Relaxed structures: Sr2AlGeAs

One point defect at a time was put into Sr2AlGeAs: Al vacancy; Ge-on-Al antisite; Sr vacancy (8-fold site). The perfect cell has 30 atoms. Its lattice was held, and the atoms relaxed.

Sr2AlGeAs (P-1), relaxed in r2SCAN:
{"group": "P-1", "cell": {"a": 4.283, "b": 7.671, "c": 9.499, "alpha": 107.32, "beta": 90.0, "gamma": 90.0}, "sites": [["Al", "2i", 0.2501, 0.4999, 0.7309], ["As", "2i", 0.25, 0.8223, 0.8235], ["Ge", "2i", 0.2499, 0.6855, 0.3034], ["Sr", "2i", 0.25, 0.2304, 0.9604], ["Sr", "2i", 0.2501, 0.1775, 0.4037]]}

A neutral Al vacancy in Sr2AlGeAs (P-1), 30-atom cell, relaxed in r2SCAN:
29
Lattice="-7.6713 -4.2829 0.0301 -2.792 -4.2829 9.0796 -7.6713 8.5658 0.0301" pbc="T T T"
Sr -9.603 1.05 0.382
Sr -1.918 1.12 0.358
Sr -9.452 5.351 0.402
As -6.836 -3.173 1.636
As -6.854 1.024 1.586
As -6.752 5.347 1.631
Al -4.562 -3.25 2.379
Al -4.611 1.106 2.384
Al -12.226 1.08 2.525
Ge -3.3 -1.066 2.725
Ge -10.936 -1.079 2.817
Ge -10.884 3.219 2.803
Sr -15.068 3.221 3.732
Sr -7.315 3.201 3.675
Sr -6.945 -1.084 3.942
Sr -10.97 -3.277 5.418
Sr -3.209 -3.127 5.393
Sr -10.563 1.047 5.444
Ge -14.876 1.083 6.431
Ge -7.052 -3.272 6.511
Ge -6.982 1.093 6.477
Al -13.439 -1.015 6.729
Al -13.445 3.157 6.71
As -5.427 -1.064 6.941
As -11.201 -1.104 7.526
As -11.214 3.267 7.504
Sr -8.36 -1.083 8.721
Sr -16.175 -1.048 8.842
Sr -8.393 -5.371 8.868

A neutral Al vacancy in Sr2AlGeAs (P-1), 30-atom cell, relaxed in PBEsol:
29
Lattice="-7.5805 -4.2665 -0.0622 -2.6507 -4.2665 8.8214 -7.5805 8.533 -0.0622" pbc="T T T"
Sr -9.531 1.045 0.264
Sr -1.922 1.102 0.321
Sr -9.375 5.333 0.27
As -6.793 -3.148 1.489
As -6.82 1.022 1.464
As -6.714 5.328 1.501
Al -4.543 -3.237 2.277
Al -4.594 1.108 2.296
Al -12.128 1.076 2.376
Ge -10.812 -1.075 2.627
Ge -3.27 -1.06 2.608
Ge -10.772 3.208 2.62
Sr -14.84 3.223 3.485
Sr -7.225 3.195 3.533
Sr -6.825 -1.082 3.782
Sr -10.754 -3.288 5.143
Sr -3.12 -3.106 5.202
Sr -10.346 1.033 5.162
Ge -14.565 1.078 6.072
Ge -6.766 1.089 6.235
Ge -6.808 -3.253 6.271
Al -13.114 -1.009 6.349
Al -13.116 3.134 6.338
As -5.266 -1.062 6.705
As -10.906 -1.112 7.226
As -10.909 3.247 7.196
Sr -8.123 -1.074 8.423
Sr -15.823 -1.048 8.426
Sr -8.185 -5.334 8.51

A neutral Ge-on-Al antisite in Sr2AlGeAs (P-1), 30-atom cell, relaxed in r2SCAN:
30
Lattice="-7.6713 -4.2829 0.0301 -2.792 -4.2829 9.0796 -7.6713 8.5658 0.0301" pbc="T T T"
Sr -1.907 1.074 0.338
Sr -9.576 1.055 0.374
Sr -9.541 5.352 0.383
As -6.828 -3.215 1.644
As -6.816 1.079 1.623
As -6.798 5.357 1.621
Al -4.592 -3.222 2.428
Al -4.592 1.084 2.423
Al -12.254 1.077 2.479
Ge -3.279 -1.069 2.734
Ge -10.93 -1.068 2.787
Ge -10.931 3.216 2.788
Sr -7.339 -1.068 3.727
Sr -15.122 3.197 3.716
Sr -7.423 3.227 3.68
Sr -10.796 -3.21 5.42
Sr -3.095 -3.201 5.395
Sr -10.717 1.059 5.435
Ge -7.195 -3.235 6.384
Ge -14.893 1.066 6.389
Ge -7.177 1.085 6.393
Ge -5.896 -1.08 6.657
Al -13.51 -1.045 6.698
Al -13.521 3.18 6.694
As -11.321 -5.352 7.521
As -11.293 -1.078 7.521
As -11.298 3.214 7.506
Sr -8.59 -5.369 8.778
Sr -8.54 -1.064 8.755
Sr -16.25 -1.047 8.806

A neutral Ge-on-Al antisite in Sr2AlGeAs (P-1), 30-atom cell, relaxed in PBEsol:
30
Lattice="-7.5805 -4.2665 -0.0622 -2.6507 -4.2665 8.8214 -7.5805 8.533 -0.0622" pbc="T T T"
Sr -9.519 1.058 0.261
Sr -1.932 1.058 0.312
Sr -9.478 5.331 0.258
As -6.799 -3.201 1.49
As -6.793 1.075 1.47
As -6.773 5.339 1.475
Al -12.174 1.074 2.336
Al -4.594 -3.21 2.361
Al -4.598 1.084 2.354
Ge -10.827 -1.063 2.605
Ge -3.266 -1.062 2.636
Ge -10.829 3.204 2.615
Sr -14.915 3.192 3.465
Sr -7.314 3.212 3.522
Sr -7.228 -1.065 3.557
Sr -10.595 -3.205 5.142
Sr -2.982 -3.181 5.209
Sr -10.496 1.05 5.156
Ge -14.582 1.062 6.028
Ge -6.973 -3.221 6.128
Ge -6.954 1.074 6.13
Al -13.18 -1.039 6.308
Al -13.184 3.165 6.304
Ge -5.652 -1.078 6.363
As -11.037 -5.33 7.243
As -11.001 -1.078 7.229
As -10.997 3.201 7.208
Sr -8.287 -1.057 8.444
Sr -15.893 -1.044 8.395
Sr -8.323 -5.346 8.452

A neutral Sr vacancy (8-fold site) in Sr2AlGeAs (P-1), 30-atom cell, relaxed in r2SCAN:
29
Lattice="-7.6713 -4.2829 0.0301 -2.792 -4.2829 9.0796 -7.6713 8.5658 0.0301" pbc="T T T"
Sr -9.61 0.989 0.338
Sr -1.904 1.155 0.298
Sr -9.593 5.371 0.318
As -6.988 5.368 1.703
As -6.896 -2.412 1.97
As -6.968 0.114 2.006
Al -4.573 -2.943 2.444
Al -4.668 0.759 2.418
Al -12.431 1.064 2.475
Ge -11.316 -1.186 2.658
Ge -2.983 -1.043 2.699
Ge -11.171 3.259 2.705
Sr -7.269 -5.145 3.71
Sr -7.169 2.976 3.716
Sr -10.503 -3.117 5.334
Sr -10.637 1.043 5.439
Sr -10.54 5.334 5.363
Ge -14.731 1.079 6.368
Ge -7.207 -3.238 6.496
Al -5.992 -1.029 6.466
Ge -7.274 1.154 6.571
Al -13.442 3.27 6.724
Al -13.494 -1.101 6.779
As -11.408 -5.318 7.299
As -11.239 -1.115 7.548
As -11.208 3.258 7.509
Sr -8.621 -5.367 8.397
Sr -16.202 -1.052 8.846
Sr -8.519 -1.058 8.795

A neutral Sr vacancy (8-fold site) in Sr2AlGeAs (P-1), 30-atom cell, relaxed in PBEsol:
29
Lattice="-7.5805 -4.2665 -0.0622 -2.6507 -4.2665 8.8214 -7.5805 8.533 -0.0622" pbc="T T T"
Sr -9.528 0.998 0.217
Sr -1.923 1.139 0.247
Sr -9.534 5.344 0.189
As -6.946 5.344 1.543
As -6.933 -2.391 1.903
As -6.992 0.112 1.946
Al -12.332 1.061 2.34
Al -4.607 -2.917 2.404
Al -4.684 0.749 2.376
Ge -11.202 -1.188 2.488
Ge -11.083 3.263 2.544
Ge -2.974 -1.043 2.603
Sr -7.15 -5.146 3.531
Sr -7.078 2.983 3.538
Sr -10.261 -3.094 5.048
Sr -10.402 1.024 5.13
Sr -10.32 5.315 5.087
Ge -14.423 1.069 5.982
Al -5.741 -1.021 6.134
Ge -6.978 -3.221 6.216
Ge -7.047 1.143 6.283
Al -13.116 3.251 6.321
Al -13.16 -1.105 6.378
As -11.107 -5.288 7.008
As -10.941 -1.104 7.246
As -10.916 3.224 7.202
Sr -8.362 -5.34 8.131
Sr -15.854 -1.05 8.425
Sr -8.253 -1.047 8.47
